Crystal record: Cd2Sn4SeS5 (Amm2)

This crystal was modelled from CdSn2S3 (Imm2) by rearranging the Cd and Sn atoms into a pattern of space group I4mm, then replacing 16.7% of the S by Se in an ordered pattern.

VASP relaxed the cell in r2SCAN+rVV10, with PBE PAW potentials (S, Se, Cd, Sn_d), a 450 eV cutoff, Gaussian smearing of 0.1 eV.

Computing times, on virtual CPUs of a shared Intel Xeon server
Method | k-points | One run
r2SCAN+rVV10 (VASP) | 6×6×6 | 3.4 min on 12 CPUs
HSE06 (VASP) | 6×6×6 | 83 min on 16 CPUs
One run is the wall time to compute the 12-atom cell from scratch, at fixed geometry with those k-points, plus any analysis of its bands, orbitals and charges, which differs between methods. HSE06 (VASP) takes its exact exchange from every second k-point along each axis.

The formation energy's elemental references include the S8 molecule. The density of states is a broadened average over interpolated bands, and can be 20% or more from the value at the Fermi level itself.

data_Cd2Sn4SeS5
_symmetry_space_group_name_H-M 'Amm2'
_symmetry_Int_Tables_number 38
_cell_length_a 5.777
_cell_length_b 5.777
_cell_length_c 17.036
_cell_angle_alpha 90
_cell_angle_beta 90
_cell_angle_gamma 90
loop_
_atom_site_label
_atom_site_fract_x
_atom_site_fract_y
_atom_site_fract_z
Se1 0.5 0 0.4694
S1 0 0 0.9726
S2 0.5 0 0.7818
S3 0 0 0.2794
S4 0 0 0.6267
S5 0.5 0 0.1252
Sn1 0 0 0.4672
Sn2 0.5 0 0.9666
Cd1 0.5 0 0.6296
Cd2 0 0 0.126
Sn3 0 0 0.7859
Sn4 0.5 0 0.2833

Property | r2SCAN+rVV10
Formation energy (eV/atom) | −0.543
Volume per atom (Å³) | 23.69
Density of states within 0.4 eV of E_F (states/eV per atom) | 0.07

It has no band gap in r2SCAN+rVV10. It has none in HSE06 either.

Its r2SCAN+rVV10 energy of mixing from CdSn2S3 and CdSn2Se3 in the I4/mmm structure is +6 meV/atom.